Relaxed structures: Sc4Pd5In

In Sc4Pd5In, every Sc atom was replaced by Zr, La, Lu or Hf. Each began in the structure of Sc4Pd5In, and the atoms and the lattice relaxed within its symmetry.

Sc4Pd5In (P4/mmm), relaxed in PBEsol:
{"group": "P4/mmm", "cell": {"a": 3.256, "c": 16.397}, "sites": [["In", "1b", 0, 0, 0.5], ["Pd", "1c", 0.5, 0.5, 0], ["Pd", "2h", 0.5, 0.5, 0.2022], ["Pd", "2h", 0.5, 0.5, 0.3978], ["Sc", "2g", 0, 0, 0.1004], ["Sc", "2g", 0, 0, 0.3022]]}

Sc4Pd5In (P4/mmm), relaxed in r2SCAN+SOC:
{"group": "P4/mmm", "cell": {"a": 3.281, "c": 16.534}, "sites": [["In", "1b", 0, 0, 0.5], ["Pd", "1c", 0.5, 0.5, 0], ["Pd", "2h", 0.5, 0.5, 0.2025], ["Pd", "2h", 0.5, 0.5, 0.3984], ["Sc", "2g", 0, 0, 0.1004], ["Sc", "2g", 0, 0, 0.3025]]}

Sc4Pd5In (P4/mmm), relaxed in HSE06:
{"group": "P4/mmm", "cell": {"a": 3.285, "c": 16.605}, "sites": [["In", "1b", 0, 0, 0.5], ["Pd", "1c", 0.5, 0.5, 0], ["Pd", "2h", 0.5, 0.5, 0.2031], ["Pd", "2h", 0.5, 0.5, 0.3987], ["Sc", "2g", 0, 0, 0.1003], ["Sc", "2g", 0, 0, 0.3026]]}

Zr4Pd5In (P4/mmm), unstable to distortion according to a learned potential, relaxed in PBEsol:
{"group": "P4/mmm", "cell": {"a": 3.373, "c": 15.837}, "sites": [["In", "1b", 0, 0, 0.5], ["Pd", "1c", 0.5, 0.5, 0], ["Pd", "2h", 0.5, 0.5, 0.2048], ["Pd", "2h", 0.5, 0.5, 0.3951], ["Zr", "2g", 0, 0, 0.0985], ["Zr", "2g", 0, 0, 0.3013]]}

Zr4Pd5In (P4/mmm), unstable to distortion according to a learned potential, relaxed in r2SCAN+SOC:
{"group": "P4/mmm", "cell": {"a": 3.355, "c": 16.441}, "sites": [["In", "1b", 0, 0, 0.5], ["Pd", "1c", 0.5, 0.5, 0], ["Pd", "2h", 0.5, 0.5, 0.2055], ["Pd", "2h", 0.5, 0.5, 0.3959], ["Zr", "2g", 0, 0, 0.1005], ["Zr", "2g", 0, 0, 0.3035]]}

Zr4Pd5In (P4/mmm), unstable to distortion according to a learned potential, relaxed in HSE06:
{"group": "P4/mmm", "cell": {"a": 3.355, "c": 16.459}, "sites": [["In", "1b", 0, 0, 0.5], ["Pd", "1c", 0.5, 0.5, 0], ["Pd", "2h", 0.5, 0.5, 0.2062], ["Pd", "2h", 0.5, 0.5, 0.3929], ["Zr", "2g", 0, 0, 0.1002], ["Zr", "2g", 0, 0, 0.3031]]}

La4Pd5In (P4/mmm), unstable to distortion according to a learned potential, relaxed in PBEsol:
{"group": "P4/mmm", "cell": {"a": 3.53, "c": 17.901}, "sites": [["In", "1b", 0, 0, 0.5], ["La", "2g", 0, 0, 0.1043], ["La", "2g", 0, 0, 0.3131], ["Pd", "1c", 0.5, 0.5, 0], ["Pd", "2h", 0.5, 0.5, 0.2061], ["Pd", "2h", 0.5, 0.5, 0.4203]]}

La4Pd5In (P4/mmm), unstable to distortion according to a learned potential, relaxed in r2SCAN+SOC:
{"group": "P4/mmm", "cell": {"a": 3.595, "c": 18.001}, "sites": [["In", "1b", 0, 0, 0.5], ["La", "2g", 0, 0, 0.1045], ["La", "2g", 0, 0, 0.3137], ["Pd", "1c", 0.5, 0.5, 0], ["Pd", "2h", 0.5, 0.5, 0.2062], ["Pd", "2h", 0.5, 0.5, 0.4208]]}

La4Pd5In (P4/mmm), unstable to distortion according to a learned potential, relaxed in HSE06:
{"group": "P4/mmm", "cell": {"a": 3.609, "c": 18.0}, "sites": [["In", "1b", 0, 0, 0.5], ["La", "2g", 0, 0, 0.1043], ["La", "2g", 0, 0, 0.3133], ["Pd", "1c", 0.5, 0.5, 0], ["Pd", "2h", 0.5, 0.5, 0.2068], ["Pd", "2h", 0.5, 0.5, 0.4205]]}

Lu4Pd5In (P4/mmm), relaxed in PBEsol:
{"group": "P4/mmm", "cell": {"a": 3.373, "c": 16.737}, "sites": [["In", "1b", 0, 0, 0.5], ["Lu", "2g", 0, 0, 0.1022], ["Lu", "2g", 0, 0, 0.3067], ["Pd", "1c", 0.5, 0.5, 0], ["Pd", "2h", 0.5, 0.5, 0.2058], ["Pd", "2h", 0.5, 0.5, 0.4072]]}

Lu4Pd5In (P4/mmm), relaxed in r2SCAN+SOC:
{"group": "P4/mmm", "cell": {"a": 3.396, "c": 16.858}, "sites": [["In", "1b", 0, 0, 0.5], ["Lu", "2g", 0, 0, 0.1022], ["Lu", "2g", 0, 0, 0.3067], ["Pd", "1c", 0.5, 0.5, 0], ["Pd", "2h", 0.5, 0.5, 0.206], ["Pd", "2h", 0.5, 0.5, 0.4071]]}

Lu4Pd5In (P4/mmm), relaxed in HSE06:
{"group": "P4/mmm", "cell": {"a": 3.422, "c": 16.979}, "sites": [["In", "1b", 0, 0, 0.5], ["Lu", "2g", 0, 0, 0.1025], ["Lu", "2g", 0, 0, 0.3072], ["Pd", "1c", 0.5, 0.5, 0], ["Pd", "2h", 0.5, 0.5, 0.2069], ["Pd", "2h", 0.5, 0.5, 0.4087]]}

Hf4Pd5In (P4/mmm), relaxed in PBEsol:
{"group": "P4/mmm", "cell": {"a": 3.306, "c": 16.229}, "sites": [["Hf", "2g", 0, 0, 0.0996], ["Hf", "2g", 0, 0, 0.3016], ["In", "1b", 0, 0, 0.5], ["Pd", "1c", 0.5, 0.5, 0], ["Pd", "2h", 0.5, 0.5, 0.2041], ["Pd", "2h", 0.5, 0.5, 0.3929]]}

Hf4Pd5In (P4/mmm), relaxed in r2SCAN+SOC:
{"group": "P4/mmm", "cell": {"a": 3.324, "c": 16.381}, "sites": [["Hf", "2g", 0, 0, 0.0998], ["Hf", "2g", 0, 0, 0.3018], ["In", "1b", 0, 0, 0.5], ["Pd", "1c", 0.5, 0.5, 0], ["Pd", "2h", 0.5, 0.5, 0.2042], ["Pd", "2h", 0.5, 0.5, 0.3918]]}

Hf4Pd5In (P4/mmm), relaxed in HSE06:
{"group": "P4/mmm", "cell": {"a": 3.327, "c": 16.494}, "sites": [["Hf", "2g", 0, 0, 0.1001], ["Hf", "2g", 0, 0, 0.3022], ["In", "1b", 0, 0, 0.5], ["Pd", "1c", 0.5, 0.5, 0], ["Pd", "2h", 0.5, 0.5, 0.2054], ["Pd", "2h", 0.5, 0.5, 0.3915]]}

Lu4Pd5In (P4/mmm), held on the lattice of Sc4Pd5In, relaxed in r2SCAN:
{"group": "P4/mmm", "cell": {"a": 3.282, "c": 16.533}, "sites": [["In", "1b", 0, 0, 0.5], ["Lu", "2g", 0, 0, 0.1018], ["Lu", "2g", 0, 0, 0.3059], ["Pd", "1c", 0.5, 0.5, 0], ["Pd", "2h", 0.5, 0.5, 0.2052], ["Pd", "2h", 0.5, 0.5, 0.4068]]}

Lu4Pd5In (P4/mmm), held on the lattice of Sc4Pd5In, relaxed in PBEsol:
{"group": "P4/mmm", "cell": {"a": 3.256, "c": 16.397}, "sites": [["In", "1b", 0, 0, 0.5], ["Lu", "2g", 0, 0, 0.1017], ["Lu", "2g", 0, 0, 0.3058], ["Pd", "1c", 0.5, 0.5, 0], ["Pd", "2h", 0.5, 0.5, 0.205], ["Pd", "2h", 0.5, 0.5, 0.4066]]}

Lu4Pd5In (P4/mmm), held on the lattice of Sc4Pd5In, relaxed in r2SCAN+SOC:
{"group": "P4/mmm", "cell": {"a": 3.281, "c": 16.534}, "sites": [["In", "1b", 0, 0, 0.5], ["Lu", "2g", 0, 0, 0.1018], ["Lu", "2g", 0, 0, 0.3059], ["Pd", "1c", 0.5, 0.5, 0], ["Pd", "2h", 0.5, 0.5, 0.2052], ["Pd", "2h", 0.5, 0.5, 0.4068]]}

Lu4Pd5In (P4/mmm), held on the lattice of Sc4Pd5In, relaxed in HSE06:
{"group": "P4/mmm", "cell": {"a": 3.285, "c": 16.604}, "sites": [["In", "1b", 0, 0, 0.5], ["Lu", "2g", 0, 0, 0.1019], ["Lu", "2g", 0, 0, 0.3062], ["Pd", "1c", 0.5, 0.5, 0], ["Pd", "2h", 0.5, 0.5, 0.2059], ["Pd", "2h", 0.5, 0.5, 0.4079]]}
